Relaxed structures: WMoTe4

Biaxial strain was applied to a sheet of WMoTe4 in its plane. Positive strain is tensile. Only the atoms relaxed in the strained cells.

A sheet of WMoTe4, +1% biaxial strain in its plane, relaxed in PBEsol (GPAW):
6
Lattice="6.321 0 0 0 3.4439 0 0 0 17.1606" pbc="T T F"
Te 5.874 0 6.527
Te 2.761 1.722 7.126
Mo 5.23 1.722 8.481
W 1.182 0 8.677
Te 3.646 0 10.033
Te 0.544 1.722 10.636

A sheet of WMoTe4, +2% biaxial strain in its plane, relaxed in PBEsol (GPAW):
6
Lattice="6.3836 0 0 0 3.4779 0 0 0 17.1606" pbc="T T F"
Te 5.931 0 6.54
Te 2.784 1.739 7.142
Mo 5.283 1.739 8.48
W 1.194 0 8.678
Te 3.685 0 10.017
Te 0.552 1.739 10.623

A sheet of WMoTe4, +4% biaxial strain in its plane, relaxed in PBEsol (GPAW):
6
Lattice="6.5088 0 0 0 3.5461 0 0 0 17.1606" pbc="T T F"
Te 6.047 0 6.565
Te 2.825 1.773 7.175
Mo 5.387 1.773 8.479
W 1.217 0 8.678
Te 3.765 0 9.984
Te 0.568 1.773 10.598
